Crystal record: IrNiSi (F-43m)

This crystal was derived from PtNiSi (F-43m; itself made from NiSi2 by substitution) by replacing Pt by Ir.

Quantum ESPRESSO relaxed the cell in LDA, with GBRV 1.5 ultrasoft LDA pseudopotentials, cutoffs of 45 Ry for the orbitals and 360 Ry for the density, and Gaussian smearing of 0.1 eV. A copy was also relaxed with the machine-learned potential PET-OMat-S, r2SCAN (VASP) and PBE (GPAW).

Computing times, on virtual CPUs of a shared Intel Xeon (Granite Rapids) server
Method | k-points | One run
LDA (Quantum ESPRESSO) | 12×12×12 | 89 s on 1 CPU
PBE (GPAW) | 12×12×12 | not given
r2SCAN (VASP) | 12×12×12 | not given
PET-OMat-S | n/a | under 1 s on 1 CPU
One run is the wall time to compute the 3-atom cell from scratch, at fixed geometry with those k-points, plus any analysis of its bands, orbitals and charges, which differs between methods.

A machine-learned potential finds that this structure, once disturbed, distorts and gains at least 561 meV per atom. The density of states is a broadened average over interpolated bands, and can be 20% or more from the value at the Fermi level itself. The properties listed below are for a state with no moment on Ni. The Fermi velocity is from interpolated bands, which at times puts it 10 to 20% too low.

data_IrNiSi
_symmetry_space_group_name_H-M 'F-43m'
_symmetry_Int_Tables_number 216
_cell_length_a 5.452
_cell_length_b 5.452
_cell_length_c 5.452
_cell_angle_alpha 90
_cell_angle_beta 90
_cell_angle_gamma 90
loop_
_atom_site_label
_atom_site_fract_x
_atom_site_fract_y
_atom_site_fract_z
Si1 0.25 0.25 0.25
Ni1 0 0 0
Ir1 0.25 0.25 0.75

At 0 K, LDA in our DFT code finds it unstable against strain.

Property | LDA | PET-OMat-S | r2SCAN | PBE
Formation energy (eV/atom) | −0.014 | 0.030 | n/a | n/a
Volume per atom (Å³) | 13.50 | 14.31 | 13.91 | 14.27
Density of states at E_F (states/eV per atom) | 0.72 | n/a | 0.75 | 0.82
Highest phonon at Γ (cm⁻¹) | n/a | 253 | n/a | n/a
Mean Fermi velocity (10⁵ m/s) | 4.0 | n/a | 3.9 | 3.7

It has no band gap in LDA, and the states at the Fermi level are mainly Ir d and Ni d.